Computed properties of Y2Ag2TeSe3 (Cm)

Y2Ag2TeSe3 was derived from YAgSe2 (P-421m) by replacing 25% of the Se by Te in an ordered pattern.

Method
Structure relaxed by r2SCAN in our DFT code. Also run on that structure: the hybrid HSE06 (VASP). Relaxed separately: PBEsol (our DFT code) and the machine-learned potential PET-MAD-S 1.6.

Computing times, on virtual CPUs of a shared AMD EPYC server
Method | k-points | One run
r2SCAN (our DFT code) | 4×4×6 | 77 s on 1 CPU
PBEsol (our DFT code) | 4×4×6 | 44 s on 1 CPU
TASK (VASP) | 4×4×6 | not given
HSE06 (VASP) | 2×2×3 | not given
PET-MAD-S 1.6 | n/a | under 1 s on 1 CPU
One run is the wall time to compute the 8-atom cell from scratch, at fixed geometry with those k-points, plus any analysis of its bands, orbitals and charges, which differs between methods.

Spin-orbit coupling is left out of the properties listed below, though the crystal holds Te.

Properties
Property | r2SCAN | HSE06 | PBEsol | PET-MAD-S 1.6
Band gap (eV) | 1.12 | 1.56 | 0.73 | n/a
Formation energy (eV/atom) | −1.351 | n/a | −1.143 | −1.355
Volume per atom (Å³) | 25.87 | n/a | 24.60 | 25.78
Bulk modulus (GPa) | n/a | n/a | 55 | 51
Harmonic-mean electron mass (m_e) | 0.413 | n/a | 0.354 | n/a
Harmonic-mean hole mass (m_e) | 0.46 | n/a | 0.37 | n/a

In r2SCAN the gap is direct; the valence edge is mainly Se p and Te p; the conduction edge is mainly Y d and Ag s.

Stability
At 0 K, r2SCAN finds no imaginary vibration at the zone centre. Its r2SCAN energy of mixing from YAgSe2 and YAgTe2 in the P-421m structure is +9 meV/atom.

Structure
{"space_group": "Cm (No. 8)", "abc_angstrom": [9.962, 9.521, 4.365], "angles": [90, 90.99, 90], "sites": [["Te", "2a", 0.2967, 0, 0.7031], ["Se", "4b", 0.4996, 0.3001, 0.2688], ["Se", "2a", 0.7034, 0, 0.7297], ["Y", "2a", 0.5144, 0, 0.2112], ["Y", "2a", 0.9906, 0, 0.7788], ["Ag", "4b", 0.2479, 0.249, 0.0198]]}